Relaxed structures: In5GaN6

A uniaxial stress strained In5GaN6 along [11-20]. Positive strain is tensile. The atoms and the rest of the lattice relaxed, so that the only stress is the imposed one.

In5GaN6 (P3m1), -1% uniaxial strain along [11-20], relaxed in r2SCAN (VASP):
{"group": "Cm", "cell": {"a": 6.069, "b": 3.456, "c": 17.029, "beta": 90.01}, "sites": [["Ga", "2a", 0.3333, 0, 0.0028], ["In", "2a", 0.1658, 0.5, 0.5004], ["In", "2a", 0.1659, 0.5, 0.1589], ["In", "2a", 0.1661, 0.5, 0.8421], ["In", "2a", 0.3339, 0, 0.3297], ["In", "2a", 0.334, 0, 0.6712], ["N", "2a", 0.1651, 0.5, 0.2859], ["N", "2a", 0.1652, 0.5, 0.6274], ["N", "2a", 0.1662, 0.5, 0.9705], ["N", "2a", 0.3346, 0, 0.4567], ["N", "2a", 0.3348, 0, 0.1162], ["N", "2a", 0.3349, 0, 0.7982]]}

In5GaN6 (P3m1), -1% uniaxial strain along [11-20], relaxed in PBEsol (VASP):
{"group": "Cm", "cell": {"a": 6.05, "b": 3.444, "c": 16.997, "beta": 90.01}, "sites": [["Ga", "2a", 0.3331, 0, 0.0025], ["In", "2a", 0.1658, 0.5, 0.1591], ["In", "2a", 0.1659, 0.5, 0.5006], ["In", "2a", 0.1661, 0.5, 0.8422], ["In", "2a", 0.3341, 0, 0.3298], ["In", "2a", 0.3342, 0, 0.6713], ["N", "2a", 0.1652, 0.5, 0.2859], ["N", "2a", 0.1653, 0.5, 0.6274], ["N", "2a", 0.1659, 0.5, 0.9704], ["N", "2a", 0.3347, 0, 0.116], ["N", "2a", 0.3348, 0, 0.4566], ["N", "2a", 0.3349, 0, 0.7981]]}

In5GaN6 (P3m1), -2% uniaxial strain along [11-20], relaxed in r2SCAN (VASP):
{"group": "Cm", "cell": {"a": 6.092, "b": 3.421, "c": 17.066, "beta": 90.01}, "sites": [["Ga", "2a", 0.3333, 0, 0.0028], ["In", "2a", 0.165, 0.5, 0.5006], ["In", "2a", 0.1651, 0.5, 0.1591], ["In", "2a", 0.1656, 0.5, 0.8423], ["In", "2a", 0.3345, 0, 0.3299], ["In", "2a", 0.3348, 0, 0.6714], ["N", "2a", 0.1636, 0.5, 0.2857], ["N", "2a", 0.1638, 0.5, 0.6273], ["N", "2a", 0.1657, 0.5, 0.9703], ["N", "2a", 0.3359, 0, 0.4565], ["N", "2a", 0.3362, 0, 0.116], ["N", "2a", 0.3365, 0, 0.798]]}

In5GaN6 (P3m1), -2% uniaxial strain along [11-20], relaxed in PBEsol (VASP):
{"group": "Cm", "cell": {"a": 6.072, "b": 3.41, "c": 17.034, "beta": 90.01}, "sites": [["Ga", "2a", 0.3328, 0, 0.0026], ["In", "2a", 0.165, 0.5, 0.1593], ["In", "2a", 0.1653, 0.5, 0.5008], ["In", "2a", 0.1655, 0.5, 0.8424], ["In", "2a", 0.3348, 0, 0.33], ["In", "2a", 0.335, 0, 0.6715], ["N", "2a", 0.1637, 0.5, 0.2857], ["N", "2a", 0.164, 0.5, 0.6272], ["N", "2a", 0.1652, 0.5, 0.9703], ["N", "2a", 0.3361, 0, 0.1158], ["N", "2a", 0.3362, 0, 0.4564], ["N", "2a", 0.3365, 0, 0.7979]]}

In5GaN6 (P3m1), -3% uniaxial strain along [11-20], relaxed in r2SCAN (VASP):
{"group": "Cm", "cell": {"a": 6.114, "b": 3.386, "c": 17.101, "beta": 90.02}, "sites": [["Ga", "2a", 0.3331, 0, 0.0029], ["In", "2a", 0.1643, 0.5, 0.5008], ["In", "2a", 0.1643, 0.5, 0.1593], ["In", "2a", 0.165, 0.5, 0.8425], ["In", "2a", 0.3353, 0, 0.3301], ["In", "2a", 0.3356, 0, 0.6716], ["N", "2a", 0.1622, 0.5, 0.2855], ["N", "2a", 0.1625, 0.5, 0.6271], ["N", "2a", 0.165, 0.5, 0.9702], ["N", "2a", 0.3372, 0, 0.4563], ["N", "2a", 0.3375, 0, 0.1157], ["N", "2a", 0.338, 0, 0.7979]]}

In5GaN6 (P3m1), -3% uniaxial strain along [11-20], relaxed in PBEsol (VASP):
{"group": "Cm", "cell": {"a": 6.095, "b": 3.375, "c": 17.07, "beta": 90.02}, "sites": [["Ga", "2a", 0.3326, 0, 0.0027], ["In", "2a", 0.1641, 0.5, 0.1595], ["In", "2a", 0.1646, 0.5, 0.501], ["In", "2a", 0.1649, 0.5, 0.8426], ["In", "2a", 0.3355, 0, 0.3302], ["In", "2a", 0.3358, 0, 0.6717], ["N", "2a", 0.1624, 0.5, 0.2855], ["N", "2a", 0.1627, 0.5, 0.627], ["N", "2a", 0.1644, 0.5, 0.9701], ["N", "2a", 0.3374, 0, 0.1156], ["N", "2a", 0.3377, 0, 0.4563], ["N", "2a", 0.338, 0, 0.7978]]}

In5GaN6 (P3m1), -3% uniaxial strain along [11-20], other dimensions held, relaxed in r2SCAN (VASP):
{"group": "Cm", "cell": {"a": 6.046, "b": 3.386, "c": 16.992, "beta": 90.0}, "sites": [["Ga", "2a", 0.3331, 0, 0.0027], ["In", "2a", 0.1648, 0.5, 0.1593], ["In", "2a", 0.165, 0.5, 0.5009], ["In", "2a", 0.1654, 0.5, 0.8427], ["In", "2a", 0.3348, 0, 0.3301], ["In", "2a", 0.3351, 0, 0.6717], ["N", "2a", 0.1633, 0.5, 0.2855], ["N", "2a", 0.1636, 0.5, 0.6271], ["N", "2a", 0.165, 0.5, 0.9703], ["N", "2a", 0.3365, 0, 0.1157], ["N", "2a", 0.3365, 0, 0.4563], ["N", "2a", 0.3368, 0, 0.7979]]}

In5GaN6 (P3m1), -3% uniaxial strain along [11-20], other dimensions held, relaxed in PBEsol (VASP):
{"group": "Cm", "cell": {"a": 6.026, "b": 3.375, "c": 16.961, "beta": 90.0}, "sites": [["Ga", "2a", 0.3329, 0, 0.0025], ["In", "2a", 0.1648, 0.5, 0.1594], ["In", "2a", 0.1651, 0.5, 0.501], ["In", "2a", 0.1651, 0.5, 0.8428], ["In", "2a", 0.3351, 0, 0.3302], ["In", "2a", 0.3352, 0, 0.6718], ["N", "2a", 0.1636, 0.5, 0.2855], ["N", "2a", 0.1637, 0.5, 0.627], ["N", "2a", 0.1647, 0.5, 0.9703], ["N", "2a", 0.3364, 0, 0.1155], ["N", "2a", 0.3366, 0, 0.4562], ["N", "2a", 0.3367, 0, 0.7978]]}
